Relaxed structures: CaCO3

Hydrostatic pressure was applied to CaCO3. The atoms and the lattice relaxed at each pressure.

CaCO3 (R-3c), relaxed in RPBE (SIESTA):
{"group": "R-3c", "cell": {"a": 5.079, "c": 17.736}, "sites": [["C", "6a", 0, 0, 0.25], ["Ca", "6b", 0, 0, 0], ["O", "18e", 0, 0.2583, 0.75]]}

CaCO3 (R-3c), at 2 GPa, relaxed in PBEsol (VASP):
{"group": "R-3c", "cell": {"a": 4.987, "c": 16.576}, "sites": [["C", "6a", 0, 0, 0.25], ["Ca", "6b", 0, 0, 0], ["O", "18e", 0, 0.2592, 0.25]]}

CaCO3 (R-3c), at 2 GPa, relaxed in r2SCAN (VASP):
{"group": "R-3c", "cell": {"a": 4.996, "c": 16.651}, "sites": [["C", "6a", 0, 0, 0.25], ["Ca", "6b", 0, 0, 0], ["O", "18e", 0, 0.2581, 0.75]]}

CaCO3 (R-3c), at 2 GPa, relaxed in RPBE (SIESTA):
{"group": "R-3c", "cell": {"a": 5.051, "c": 17.418}, "sites": [["C", "6a", 0, 0, 0.25], ["Ca", "6b", 0, 0, 0], ["O", "18e", 0, 0.2593, 0.25]]}

CaCO3 (R-3c), at 4 GPa, relaxed in PBEsol (VASP):
{"group": "R-3c", "cell": {"a": 4.972, "c": 16.31}, "sites": [["C", "6a", 0, 0, 0.25], ["Ca", "6b", 0, 0, 0], ["O", "18e", 0, 0.2596, 0.25]]}

CaCO3 (R-3c), at 4 GPa, relaxed in RPBE (SIESTA):
{"group": "R-3c", "cell": {"a": 5.027, "c": 17.134}, "sites": [["C", "6a", 0, 0, 0.25], ["Ca", "6b", 0, 0, 0], ["O", "18e", 0, 0.2601, 0.75]]}

CaCO3 (R-3c), at 6 GPa, relaxed in PBEsol (VASP):
{"group": "R-3c", "cell": {"a": 4.96, "c": 16.053}, "sites": [["C", "6a", 0, 0, 0.25], ["Ca", "6b", 0, 0, 0], ["O", "18e", 0, 0.2599, 0.75]]}

CaCO3 (R-3c), at 6 GPa, relaxed in r2SCAN (VASP):
{"group": "R-3c", "cell": {"a": 4.964, "c": 16.192}, "sites": [["C", "6a", 0, 0, 0.25], ["Ca", "6b", 0, 0, 0], ["O", "18e", 0, 0.259, 0.25]]}

CaCO3 (R-3c), at 6 GPa, relaxed in RPBE (SIESTA):
{"group": "R-3c", "cell": {"a": 5.007, "c": 16.869}, "sites": [["C", "6a", 0, 0, 0.25], ["Ca", "6b", 0, 0, 0], ["O", "18e", 0, 0.2607, 0.75]]}
